Relaxed structures: ZrS2

A second layer was laid on a sheet of ZrS2, in different stackings. The atoms and the in-plane lattice relaxed, and the threefold axis kept the layers from sliding.

A sheet of ZrS2, two layers, turned 180°, S over Zr, relaxed in PBE+D3(BJ) (GPAW):
6
Lattice="-1.819 -3.1506 0 3.638 0 0 0 0 21.7981" pbc="T T F"
S 0 -2.1 6.532
Zr 1.819 -1.05 7.992
S 0 0 9.448
S 1.819 -1.05 12.35
Zr 0 -2.1 13.806
S 0 0 15.267
